Crystal record: Al3BN2P2 (Cm)

Al3BN2P2 was modelled from Ga3BN2As2 (Cm; itself made from GaN by substitution) by replacing Ga by Al, then replacing As by P.

We optimised the atoms and lattice with plane-wave r2SCAN in our DFT code, keeping the symmetry. For comparison we relaxed it with the hybrid HSE06 (our DFT code) and PBEsol (our DFT code).

Computing times, on virtual CPUs of a shared AMD EPYC server
Method | k-points | One run
r2SCAN (our DFT code) | 11×7×11 | 2 min on 1 CPU
PBEsol (our DFT code) | 11×7×11 | 70 s on 1 CPU
rSCAN (VASP) | 11×7×11 | not given
HSE03 (our DFT code) | 10×7×10 | 60 s on 6 CPUs
HSE06 (our DFT code) | 10×7×10 | 67 s on 6 CPUs
One run is the wall time to compute the 8-atom cell from scratch, at fixed geometry with those k-points, plus any analysis of its bands, orbitals and charges, which differs between methods.

The formation energy's elemental references include orthorhombic P.

Band gap (eV): r2SCAN gives 0.70, HSE06 gives 1.13, PBEsol gives 0.30
Formation energy (eV/atom): r2SCAN gives −0.802, HSE06 gives −0.745, PBEsol gives −0.709
Volume per atom (Å³): r2SCAN gives 13.11, HSE06 gives 13.04, PBEsol gives 13.05
Bulk modulus (GPa): PBEsol gives 140

In r2SCAN the gap is indirect; the valence edge is mainly P p; the conduction edge is mainly Al p, Al s and N s.

At 0 K, r2SCAN finds no imaginary vibration at the zone centre.

data_Al3BN2P2
_symmetry_space_group_name_H-M 'Cm'
_symmetry_Int_Tables_number 8
_cell_length_a 12.25
_cell_length_b 3.324
_cell_length_c 5.789
_cell_angle_alpha 90
_cell_angle_beta 117.15
_cell_angle_gamma 90
loop_
_atom_site_label
_atom_site_fract_x
_atom_site_fract_y
_atom_site_fract_z
B1 0.2521 0 0.8787
N1 0.2996 0 0.6608
N2 0.573 0 0.2415
Al1 0.0194 0 0.3156
Al2 0.7473 0 0.4462
Al3 0.4819 0 0.8672
P1 0.0685 0 0.7405
P2 0.8083 0 0.0995